Monoclinic SrCa3Ag8 from first principles

SrCa3Ag8 was modelled from CaAg2 (Imma) by replacing 25% of the Ca by Sr in an ordered pattern.

We optimised the atoms and lattice with plane-wave r2SCAN, keeping the symmetry. For comparison we relaxed it with the hybrid HSE06, PBEsol and the machine-learned potential SevenNet-l3i5.

Computing times, on virtual CPUs of a shared AMD EPYC server
Method | k-points | One run
r2SCAN | 6×6×6 | 3.8 min on 2 CPUs
PBEsol | 6×6×6 | 3.8 min on 1 CPU
r2SCAN (second run) | 6×6×6 | 2.1 min on 2 CPUs
HSE06 | 6×6×6 | 2.2 min on 16 CPUs
SevenNet-l3i5 | n/a | under 1 s on 1 CPU
One run is the wall time to compute the 12-atom cell from scratch, at fixed geometry with those k-points, plus any analysis of its bands, orbitals and charges, which differs between methods.

HSE06 tends to make a metal's bands too wide and its moments too large, so a GGA is often nearer to measurement. The density of states is a broadened average over interpolated bands, and can be 20% or more from the value at the Fermi level itself. The k-mesh alone can make changes of about 3% in the density of states, so its trend here is hardly resolved.

Property | Method and value
Formation energy (eV/atom) | r2SCAN gives −0.277, HSE06 gives −0.255, PBEsol gives −0.269, SevenNet-l3i5 gives −0.301
Volume per atom (Å³) | r2SCAN gives 23.66, HSE06 gives 24.55, PBEsol gives 22.84, SevenNet-l3i5 gives 24.62
Bulk modulus (GPa) | PBEsol gives 57, SevenNet-l3i5 gives 47
Density of states within 0.4 eV of E_F (states/eV per atom) | r2SCAN gives 0.37, HSE06 gives 0.34, PBEsol gives 0.39
Shear modulus (GPa) | PBEsol gives 19, SevenNet-l3i5 gives 13
Debye temperature from elasticity (K) | PBEsol gives 200, SevenNet-l3i5 gives 172

It has no band gap in r2SCAN. It has none in HSE06 either.

At 0 K, r2SCAN finds no imaginary vibration at the zone centre. Its r2SCAN energy of mixing from CaAg2 and SrAg2 in the Imma structure is +5 meV/atom.

Monoclinic, Cm (No. 8), with a = 9.440 Å, b = 7.379 Å, c = 9.406 Å, β = 120.0°
Sr 2a (0.224, 0, 0.023)
Ca 2a (0.730, 0, 0.525), 2a (0.770, 0, 0.975), 2a (0.274, 0, 0.480)
Ag 4b (0.417, 0.197, 0.830), 4b (0.420, 0.305, 0.331), 4b (0.084, 0.304, 0.172), 4b (0.080, 0.202, 0.666)